Relaxed structures: YScInN3

The outermost plane of Y on both faces of a (010) film of YScInN3 was replaced by Al, Ga or La. The film has 18 atoms in its cell. They relaxed, at the in-plane lattice that an earlier step gave it.

A (010) film of YScInN3, about 7 Å thick (on the ordered crystal's own axes), relaxed in PBE (VASP):
18
Lattice="9.9364 0 0 0 3.3447 0 0 0 17.7459" pbc="T T F"
N 9.835 0 6.51
In 1.64 1.672 6.528
Y 4.969 1.672 6.547
N 3.28 0 6.553
N 6.701 0 6.553
Sc 8.301 1.672 6.642
Y 0.09 0 8.873
Sc 3.279 0 8.873
In 6.646 0 8.873
N 1.752 1.672 8.873
N 4.836 1.672 8.873
N 8.34 1.672 8.873
Sc 8.301 1.672 11.104
N 3.28 0 11.192
N 6.701 0 11.193
N 9.835 0 11.236
In 1.64 1.672 11.218
Y 4.969 1.672 11.199

A (010) film of YScInN3, about 7 Å thick (on the ordered crystal's own axes), with Al for the outermost Y, relaxed in PBE (VASP):
18
Lattice="9.9364 0 0 0 3.3447 0 0 0 17.7254" pbc="T T F"
N 9.673 0 6.532
In 1.827 1.672 6.543
N 3.4 0 6.624
Sc 8.31 1.672 6.641
N 6.334 0 6.676
Al 5.093 1.672 6.896
Y 0.111 0 8.863
Sc 3.363 0 8.863
In 6.698 0 8.863
N 1.763 1.672 8.863
N 4.853 1.672 8.863
N 8.335 1.672 8.863
Al 5.093 1.672 10.829
N 6.334 0 11.05
N 3.4 0 11.102
Sc 8.31 1.672 11.085
N 9.673 0 11.193
In 1.827 1.672 11.182

A (010) film of YScInN3, about 7 Å thick (on the ordered crystal's own axes), with Ga for the outermost Y, relaxed in PBE (VASP):
18
Lattice="9.9364 0 0 0 3.3447 0 0 0 17.7254" pbc="T T F"
N 9.697 0 6.53
In 1.773 1.672 6.533
N 3.342 0 6.602
N 6.428 0 6.617
Sc 8.305 1.672 6.641
Ga 5.082 1.672 6.765
Y 0.116 0 8.863
Sc 3.39 0 8.863
In 6.652 0 8.863
N 1.773 1.672 8.863
N 4.889 1.672 8.863
N 8.324 1.672 8.863
Ga 5.082 1.672 10.96
N 3.342 0 11.123
N 6.428 0 11.108
Sc 8.305 1.672 11.084
N 9.697 0 11.195
In 1.773 1.672 11.192

A (010) film of YScInN3, about 7 Å thick (on the ordered crystal's own axes), with La for the outermost Y, relaxed in PBE (VASP):
18
Lattice="9.9364 0 0 0 3.3447 0 0 0 17.7254" pbc="T T F"
La 4.968 1.672 6.296
N 3.178 0 6.509
N 6.789 0 6.513
N 9.838 0 6.502
In 1.594 1.672 6.526
Sc 8.347 1.672 6.648
Y 0.101 0 8.863
Sc 3.297 0 8.863
In 6.619 0 8.863
N 1.757 1.672 8.863
N 4.844 1.672 8.863
N 8.347 1.672 8.863
Sc 8.347 1.672 11.078
N 3.178 0 11.216
N 6.789 0 11.212
N 9.838 0 11.224
In 1.594 1.672 11.199
La 4.968 1.672 11.429
